Relaxed structures: Hg4SSeTe2

Biaxial strain was applied to Hg4SSeTe2 in the (100) plane. Positive strain is tensile. The atoms and the rest of the lattice relaxed, so that the only stress is the imposed one.

Hg4SSeTe2 (I-4), relaxed in N12 (VASP):
{"group": "I-4", "cell": {"a": 6.309, "c": 12.585}, "sites": [["Hg", "8g", 0.2248, 0.2425, 0.6221], ["S", "2b", 0, 0, 0.5], ["Se", "2d", 0, 0.5, 0.75], ["Te", "2a", 0, 0, 0], ["Te", "2c", 0, 0.5, 0.25]]}

Hg4SSeTe2 (I-4), +0.8% biaxial strain in the (100) plane, relaxed in r2SCAN (VASP):
{"group": "C2", "cell": {"a": 8.924, "b": 12.72, "c": 6.248, "beta": 134.43}, "sites": [["Hg", "4c", 0.2238, 0.6221, 0.4665], ["Hg", "4c", 0.2426, 0.3779, 0.0181], ["S", "2a", 0, 0.4999, 0], ["Se", "2b", 0, 0.7502, 0.5], ["Te", "2a", 0, 0.0001, 0], ["Te", "2b", 0, 0.2498, 0.5]]}

Hg4SSeTe2 (I-4), +0.8% biaxial strain in the (100) plane, relaxed in PBEsol (GPAW):
{"group": "C2", "cell": {"a": 8.845, "b": 12.597, "c": 6.192, "beta": 134.43}, "sites": [["Hg", "4c", 0.2245, 0.3779, 0.982], ["Hg", "4c", 0.2425, 0.6221, 0.4672], ["S", "2a", 0, 0.5001, 0], ["Se", "2b", 0, 0.2499, 0.5], ["Te", "2a", 0, 0.9999, 0], ["Te", "2b", 0, 0.7502, 0.5]]}

Hg4SSeTe2 (I-4), +0.8% biaxial strain in the (100) plane, relaxed in N12 (VASP):
{"group": "C2", "cell": {"a": 8.907, "b": 12.689, "c": 6.238, "beta": 134.45}, "sites": [["Hg", "4c", 0.2245, 0.6221, 0.467], ["Hg", "4c", 0.2424, 0.3779, 0.0172], ["S", "2a", 0, 0.4999, 0], ["Se", "2b", 0, 0.7502, 0.5], ["Te", "2a", 0, 0.0001, 0], ["Te", "2b", 0, 0.2497, 0.5]]}

Hg4SSeTe2 (I-4), +1.6% biaxial strain in the (100) plane, relaxed in r2SCAN (VASP):
{"group": "C2", "cell": {"a": 8.907, "b": 12.821, "c": 6.172, "beta": 133.86}, "sites": [["Hg", "4c", 0.2234, 0.6222, 0.466], ["Hg", "4c", 0.2425, 0.3778, 0.0177], ["S", "2a", 0, 0.4998, 0], ["Se", "2b", 0, 0.7503, 0.5], ["Te", "2a", 0, 0.0003, 0], ["Te", "2b", 0, 0.2495, 0.5]]}

Hg4SSeTe2 (I-4), +1.6% biaxial strain in the (100) plane, relaxed in PBEsol (GPAW):
{"group": "C2", "cell": {"a": 8.827, "b": 12.697, "c": 6.116, "beta": 133.84}, "sites": [["Hg", "4c", 0.2244, 0.3779, 0.9816], ["Hg", "4c", 0.2423, 0.6221, 0.4671], ["S", "2a", 0, 0.5001, 0], ["Se", "2b", 0, 0.2496, 0.5], ["Te", "2a", 0, 0.9999, 0], ["Te", "2b", 0, 0.7505, 0.5]]}

Hg4SSeTe2 (I-4), +1.6% biaxial strain in the (100) plane, relaxed in N12 (VASP):
{"group": "C2", "cell": {"a": 8.894, "b": 12.79, "c": 6.167, "beta": 133.9}, "sites": [["Hg", "4c", 0.224, 0.6221, 0.4667], ["Hg", "4c", 0.2423, 0.3779, 0.0165], ["S", "2a", 0, 0.4999, 0], ["Se", "2b", 0, 0.7504, 0.5], ["Te", "2a", 0, 0.0003, 0], ["Te", "2b", 0, 0.2495, 0.5]]}

Hg4SSeTe2 (I-4), +2.4% biaxial strain in the (100) plane, relaxed in r2SCAN (VASP):
{"group": "C2", "cell": {"a": 8.891, "b": 12.922, "c": 6.096, "beta": 133.28}, "sites": [["Hg", "4c", 0.223, 0.6222, 0.4657], ["Hg", "4c", 0.2425, 0.3778, 0.0171], ["S", "2a", 0, 0.4998, 0], ["Se", "2b", 0, 0.7505, 0.5], ["Te", "2a", 0, 0.0004, 0], ["Te", "2b", 0, 0.2493, 0.5]]}

Hg4SSeTe2 (I-4), +2.4% biaxial strain in the (100) plane, relaxed in PBEsol (GPAW):
{"group": "C2", "cell": {"a": 8.813, "b": 12.797, "c": 6.041, "beta": 133.27}, "sites": [["Hg", "4c", 0.2237, 0.6221, 0.4663], ["Hg", "4c", 0.2424, 0.3779, 0.0168], ["S", "2a", 0, 0.4997, 0], ["Se", "2b", 0, 0.7506, 0.5], ["Te", "2a", 0, 0.0004, 0], ["Te", "2b", 0, 0.2492, 0.5]]}

Hg4SSeTe2 (I-4), +2.4% biaxial strain in the (100) plane, relaxed in N12 (VASP):
{"group": "C2", "cell": {"a": 8.881, "b": 12.89, "c": 6.096, "beta": 133.33}, "sites": [["Hg", "4c", 0.2235, 0.6221, 0.4662], ["Hg", "4c", 0.2423, 0.3779, 0.0158], ["S", "2a", 0, 0.4998, 0], ["Se", "2b", 0, 0.7505, 0.5], ["Te", "2a", 0, 0.0005, 0], ["Te", "2b", 0, 0.2492, 0.5]]}

Hg4SSeTe2 (I-4), +2.4% biaxial strain in the (100) plane, other dimensions held, relaxed in r2SCAN (VASP):
{"group": "C2", "cell": {"a": 9.048, "b": 12.922, "c": 6.321, "beta": 134.32}, "sites": [["Hg", "4c", 0.2229, 0.3778, 0.9806], ["Hg", "4c", 0.2432, 0.6222, 0.469], ["S", "2a", 0, 0.5004, 0], ["Se", "2b", 0, 0.2498, 0.5], ["Te", "2a", 0, 0.9994, 0], ["Te", "2b", 0, 0.7504, 0.5]]}

Hg4SSeTe2 (I-4), +2.4% biaxial strain in the (100) plane, other dimensions held, relaxed in PBEsol (GPAW):
{"group": "C2", "cell": {"a": 8.969, "b": 12.797, "c": 6.266, "beta": 134.32}, "sites": [["Hg", "4c", 0.2248, 0.3778, 0.982], ["Hg", "4c", 0.2425, 0.6221, 0.4682], ["S", "2a", 0, 0.5001, 0], ["Se", "2b", 0, 0.2498, 0.5], ["Te", "2a", 0, 0.9999, 0], ["Te", "2b", 0, 0.7503, 0.5]]}

Hg4SSeTe2 (I-4), +2.4% biaxial strain in the (100) plane, other dimensions held, relaxed in N12 (VASP):
{"group": "C2", "cell": {"a": 9.029, "b": 12.89, "c": 6.308, "beta": 134.32}, "sites": [["Hg", "4c", 0.2244, 0.3778, 0.9817], ["Hg", "4c", 0.2426, 0.6222, 0.4691], ["S", "2a", 0, 0.5002, 0], ["Se", "2b", 0, 0.2498, 0.5], ["Te", "2a", 0, 0.9997, 0], ["Te", "2b", 0, 0.7504, 0.5]]}
